Relaxed structures: Ag2N2C2SO

In Ag2N2C2SO, every Ag atom was replaced by Li, Cu or Au. Each began in the structure of Ag2N2C2SO, and the atoms and the lattice relaxed within its symmetry.

Ag2N2C2SO (Pm), relaxed in rev-vdW-DF2 (VASP):
{"group": "Pm", "cell": {"a": 3.63, "b": 6.564, "c": 5.778, "beta": 90.63}, "sites": [["Ag", "2c", 0.0017, 0.2479, 0.0131], ["C", "1a", 0.2653, 0, 0.6058], ["C", "1b", 0.7191, 0.5, 0.407], ["N", "1a", 0.1309, 0, 0.7955], ["N", "1b", 0.8404, 0.5, 0.2121], ["O", "1b", 0.5956, 0.5, 0.598], ["S", "1a", 0.4454, 0, 0.3553]]}

Ag2N2C2SO (Pm), relaxed in r2SCAN+D3(BJ) (VASP):
{"group": "Pm", "cell": {"a": 3.59, "b": 6.357, "c": 5.752, "beta": 95.49}, "sites": [["Ag", "2c", 0.9962, 0.2506, 0.011], ["C", "1a", 0.2865, 0, 0.6112], ["C", "1b", 0.7056, 0.5, 0.4032], ["N", "1a", 0.1734, 0, 0.8002], ["N", "1b", 0.7735, 0.5, 0.2017], ["O", "1b", 0.627, 0.5, 0.5997], ["S", "1a", 0.4416, 0, 0.362]]}

Li2N2C2SO (Pm), relaxed in r2SCAN+D3(BJ) (VASP):
{"group": "Pm", "cell": {"a": 3.952, "b": 5.778, "c": 5.272, "beta": 105.71}, "sites": [["C", "1a", 0.8459, 0, 0.467], ["C", "1b", 0.2016, 0.5, 0.5144], ["Li", "2c", 0.9122, 0.2393, 0.9869], ["N", "1a", 0.8627, 0, 0.6944], ["N", "1b", 0.059, 0.5, 0.2877], ["O", "1a", 0.8271, 0, 0.2318], ["S", "1b", 0.3792, 0.5, 0.8309]]}

Cu2N2C2SO (Pm), relaxed in rev-vdW-DF2 (VASP):
{"group": "Pm", "cell": {"a": 3.69, "b": 5.908, "c": 5.753, "beta": 93.05}, "sites": [["C", "1a", 0.7636, 0, 0.6053], ["C", "1b", 0.223, 0.5, 0.3877], ["Cu", "2c", 0.9984, 0.2653, 0.9765], ["N", "1a", 0.8834, 0, 0.8076], ["N", "1b", 0.0973, 0.5, 0.1888], ["O", "1a", 0.6456, 0, 0.4091], ["S", "1b", 0.3903, 0.5, 0.6485]]}

Au2N2C2SO (Pm), relaxed in rev-vdW-DF2 (VASP):
{"group": "Pm", "cell": {"a": 3.429, "b": 6.368, "c": 6.553, "beta": 94.83}, "sites": [["Au", "2c", 0.9856, 0.2511, 0.9942], ["C", "1a", 0.7868, 0, 0.6217], ["C", "1b", 0.2094, 0.5, 0.3633], ["N", "1a", 0.9077, 0, 0.8031], ["N", "1b", 0.0688, 0.5, 0.1851], ["O", "1a", 0.6723, 0, 0.4464], ["S", "1b", 0.3837, 0.5, 0.5921]]}

Au2N2C2SO (Pm), relaxed in r2SCAN+D3(BJ) (VASP):
{"group": "Pm", "cell": {"a": 3.413, "b": 6.213, "c": 6.608, "beta": 95.46}, "sites": [["Au", "2c", 0.9769, 0.2511, 0.9952], ["C", "1a", 0.8011, 0, 0.6171], ["C", "1b", 0.2018, 0.5, 0.3672], ["N", "1a", 0.8986, 0, 0.7991], ["N", "1b", 0.061, 0.5, 0.1911], ["O", "1a", 0.7081, 0, 0.4412], ["S", "1b", 0.3756, 0.5, 0.594]]}

Au2N2C2SO (Pm), held on the lattice of Ag2N2C2SO, relaxed in rev-vdW-DF2 (VASP):
{"group": "Pm", "cell": {"a": 3.63, "b": 6.564, "c": 5.778, "beta": 90.64}, "sites": [["Au", "2c", 0.996, 0.2505, 0.0065], ["C", "1a", 0.2817, 0, 0.6329], ["C", "1b", 0.7063, 0.5, 0.3827], ["N", "1a", 0.129, 0, 0.8211], ["N", "1b", 0.8627, 0.5, 0.1959], ["O", "1b", 0.5543, 0.5, 0.5627], ["S", "1a", 0.4741, 0, 0.3918]]}

Au2N2C2SO (Pm), held on the lattice of Ag2N2C2SO, relaxed in r2SCAN+D3(BJ) (VASP):
{"group": "Pm", "cell": {"a": 3.591, "b": 6.357, "c": 5.753, "beta": 95.49}, "sites": [["Au", "2c", 0.992, 0.2512, 0.0042], ["C", "1a", 0.2871, 0, 0.6362], ["C", "1b", 0.7068, 0.5, 0.3812], ["N", "1a", 0.1454, 0, 0.82], ["N", "1b", 0.8412, 0.5, 0.195], ["O", "1b", 0.5724, 0.5, 0.5598], ["S", "1a", 0.4632, 0, 0.3993]]}
